Relaxed structures: WO2F2

In WO2F2, every O atom was replaced by S or Se. Each began in the structure of WO2F2, and the atoms and the lattice relaxed within its symmetry.

WS2F2 (Cmcm), unstable to distortion according to a learned potential, relaxed in r2SCAN+rVV10 (VASP) (doubtful: two programs disagree under rev-vdW-DF2):
{"group": "Cmcm", "cell": {"a": 6.802, "b": 7.637, "c": 7.778}, "sites": [["F", "8f", 0, 0.2583, 0.5277], ["S", "8g", 0.2494, 0.4988, 0.25], ["W", "4c", 0, 0.1653, 0.75]]}

WS2F2 (Cmcm), unstable to distortion according to a learned potential, relaxed in rev-vdW-DF2 (VASP) (doubtful: two programs disagree under rev-vdW-DF2):
{"group": "Cmcm", "cell": {"a": 6.78, "b": 7.635, "c": 7.895}, "sites": [["F", "8f", 0, 0.256, 0.5279], ["S", "8g", 0.247, 0.4988, 0.25], ["W", "4c", 0, 0.1664, 0.75]]}

WSe2F2 (Cmcm), unstable to distortion according to a learned potential, relaxed in r2SCAN+rVV10 (VASP) (doubtful: two programs disagree under rev-vdW-DF2):
{"group": "Cmcm", "cell": {"a": 7.125, "b": 8.167, "c": 7.812}, "sites": [["F", "8f", 0, 0.2531, 0.5305], ["Se", "8g", 0.2452, 0.4994, 0.25], ["W", "4c", 0, 0.1618, 0.75]]}

WSe2F2 (Cmcm), unstable to distortion according to a learned potential, relaxed in rev-vdW-DF2 (VASP) (doubtful: two programs disagree under rev-vdW-DF2):
{"group": "Cmcm", "cell": {"a": 7.076, "b": 8.138, "c": 7.891}, "sites": [["F", "8f", 0, 0.25, 0.5284], ["Se", "8g", 0.2412, 0.4994, 0.25], ["W", "4c", 0, 0.1637, 0.75]]}
